Relaxed structures: Fe2O3

Biaxial strain was applied to Fe2O3 in the (0001) plane. Positive strain is tensile. The atoms and the rest of the lattice relaxed, so that the only stress is the imposed one.

Fe2O3 (R-3c), -1% biaxial strain in the (0001) plane, spin-polarized, relaxed in PBEsol (GPAW):
{"group": "R-3c", "cell": {"a": 4.681, "c": 13.432}, "sites": [["Fe", "12c", 0, 0, 0.155], ["O", "18e", 0, 0.3145, 0.25]]}

Fe2O3 (R-3c), -3% biaxial strain in the (0001) plane, spin-polarized, relaxed in PBEsol (GPAW):
{"group": "R-3c", "cell": {"a": 4.587, "c": 13.768}, "sites": [["Fe", "12c", 0, 0, 0.1557], ["O", "18e", 0, 0.3153, 0.75]]}

Fe2O3 (R-3c), -3% biaxial strain in the (0001) plane, other dimensions held, spin-polarized, relaxed in PBEsol (GPAW):
{"group": "R-3c", "cell": {"a": 4.587, "c": 13.272}, "sites": [["Fe", "12c", 0, 0, 0.1555], ["O", "18e", 0, 0.3166, 0.75]]}
